Computed properties of TaNb2CN2 (P-3m1)

The starting structure is that of NbN (Fm-3m), with 1/3 of the N replaced by C and 1/3 of the Nb replaced by Ta in one ordered arrangement.

Method
VASP relaxed the cell in r2SCAN, with PBE PAW potentials (C, N, Nb_sv, Ta_pv), a 520 eV cutoff, Gaussian smearing of 0.1 eV. A copy was also relaxed with PBEsol (Quantum ESPRESSO), the machine-learned potential MACE-MPA-0 and LDA (VASP).

Computing times, on virtual CPUs of a shared AMD EPYC server
Method | k-points | One run
r2SCAN (VASP) | 14×14×5 | not given
r2SCAN (GPAW) | 14×14×5 | 4.9 min on 8 CPUs
PBEsol (Quantum ESPRESSO) | 14×14×5 | not given
LDA (VASP) | 14×14×5 | not given
TPSS (VASP) | 14×14×5 | not given
MACE-MPA-0 | n/a | under 1 s on 1 CPU
One run is the wall time to compute the 6-atom cell from scratch, at fixed geometry with those k-points, plus any analysis of its bands, orbitals and charges, which differs between methods.

A machine-learned potential finds that this structure, once disturbed, distorts and gains at least 23 meV per atom. The formation energy's elemental references include diamond-cubic C. The density of states is a broadened average over interpolated bands, and can be 20% or more from the value at the Fermi level itself.

Properties
Property | r2SCAN | PBEsol | MACE-MPA-0 | LDA
Formation energy (eV/atom) | −0.977 | −0.998 | −0.853 | −1.060
Volume per atom (Å³) | 10.93 | 10.68 | 11.12 | 10.70
Bulk modulus (GPa) | n/a | n/a | 336 | n/a
Density of states at E_F (states/eV per atom) | 0.42 | 0.42 | n/a | 0.43

It has no band gap in r2SCAN, and the states at the Fermi level are mainly Nb d and Ta d.

Stability
At 0 K, MACE-MPA-0 finds a vibration that is very soft or unstable.

Structure
data_TaNb2CN2
_symmetry_space_group_name_H-M 'P-3m1'
_symmetry_Int_Tables_number 164
_cell_length_a 3.127
_cell_length_b 3.127
_cell_length_c 7.747
_cell_angle_alpha 90
_cell_angle_beta 90
_cell_angle_gamma 120
loop_
_atom_site_label
_atom_site_fract_x
_atom_site_fract_y
_atom_site_fract_z
C1 0 0 0
N1 0.3333 0.6667 0.3402
Nb1 0.6667 0.3333 0.1592
Ta1 0 0 0.5